Relaxed structures: Li2PdP2O7

In Li2PdP2O7, one O atom in 14 (site 2 of 3) was replaced by N or F. All runs used one cell of 24 atoms, in which the atoms and the lattice relaxed.

Li2PdP2O7 (Imma), relaxed in PBE (Quantum ESPRESSO):
{"group": "Imma", "cell": {"a": 6.501, "b": 13.169, "c": 7.32}, "sites": [["Li", "8g", 0.25, 0.0192, 0.25], ["O", "4e", 0, 0.25, 0.6491], ["O", "8h", 0, 0.0596, 0.6961], ["O", "16j", 0.1992, 0.1348, 0.4321], ["P", "8h", 0, 0.1401, 0.5496], ["Pd", "4c", 0.25, 0.25, 0.25]]}

N substituting for O (site 2 of 3) in Li2PdP2O7 (Imma), 1 in 14, spin-polarized, relaxed in PBE (Quantum ESPRESSO):
{"group": "Imm2", "cell": {"a": 6.112, "b": 13.364, "c": 7.466}, "sites": [["Li", "8e", 0.2499, 0.229, 0.7496], ["N", "2a", 0, 0, 0.3422], ["O", "2b", 0, 0.5, 0.6446], ["O", "4d", 0, 0.1948, 0.3212], ["O", "4d", 0, 0.3124, 0.6901], ["O", "8e", 0.2095, 0.1138, 0.5725], ["O", "8e", 0.2106, 0.3873, 0.4299], ["P", "4d", 0, 0.1051, 0.4458], ["P", "4d", 0, 0.3918, 0.5478], ["Pd", "4c", 0.2494, 0, 0.7478]]}

F substituting for O (site 2 of 3) in Li2PdP2O7 (Imma), 1 in 14, spin-polarized, relaxed in PBE (Quantum ESPRESSO):
24
Lattice="6.446 0.0047 -0.1088 0.1294 -0.008 -7.6396 -3.2829 6.6132 3.8811" pbc="T T T"
Li 4.958 0.271 -5.789
Pd 4.923 3.306 -5.805
Li 1.653 0.277 -5.749
O 5.236 1.794 -4.417
O 1.389 1.678 -4.271
O -1.213 4.854 -4.312
O 1.406 4.955 -4.276
P 0.093 5.042 -3.556
P 0.091 1.701 -3.496
F 0.122 3.247 -2.723
O 0.009 0.783 -2.312
O 0.021 5.828 -2.29
O 3.249 0.781 -1.459
O 3.257 5.792 -1.494
O 3.137 3.291 -1.065
P 3.16 1.828 -0.355
P 3.164 4.769 -0.375
O 1.878 1.665 0.471
O 4.464 1.78 0.51
O 1.884 4.937 0.455
O -1.977 4.814 0.602
Li 1.558 6.365 1.837
Pd 1.562 3.31 1.88
Li -1.641 6.372 1.891
